Relaxed structures: CeHfN2

The outermost plane of Ce on both faces of a (110) film of CeHfN2 was replaced by Pr, Gd or Lu. The film has 12 atoms in its cell. They relaxed, at the in-plane lattice that an earlier step gave it.

A (110) film of CeHfN2, about 7 Å thick ({100} on the underlying cubic axes), relaxed in PBEsol (VASP):
12
Lattice="4.7378 0 0 0 4.7553 0 0 0 17.7555" pbc="T T F"
N 0 0 6.437
Ce 0 2.378 6.382
N 2.369 2.378 6.62
Hf 2.369 0 6.789
Ce 0 0 8.878
N 2.369 0 8.878
N 0 2.378 8.878
Hf 2.369 2.378 8.878
Hf 2.369 0 10.966
N 2.369 2.378 11.135
N 0 0 11.319
Ce 0 2.378 11.373

A (110) film of CeHfN2, about 7 Å thick ({100} on the underlying cubic axes), with Lu for the outermost Ce, relaxed in PBEsol (VASP):
12
Lattice="4.7378 0 0 0 4.7553 0 0 0 17.9919" pbc="T T F"
N 0 0 6.609
Lu 0 2.378 6.687
N 2.369 2.378 6.753
Hf 2.369 0 6.879
Ce 0 0 8.996
N 2.369 0 8.996
N 0 2.378 8.996
Hf 2.369 2.378 8.996
Hf 2.369 0 11.113
N 2.369 2.378 11.239
Lu 0 2.378 11.305
N 0 0 11.383
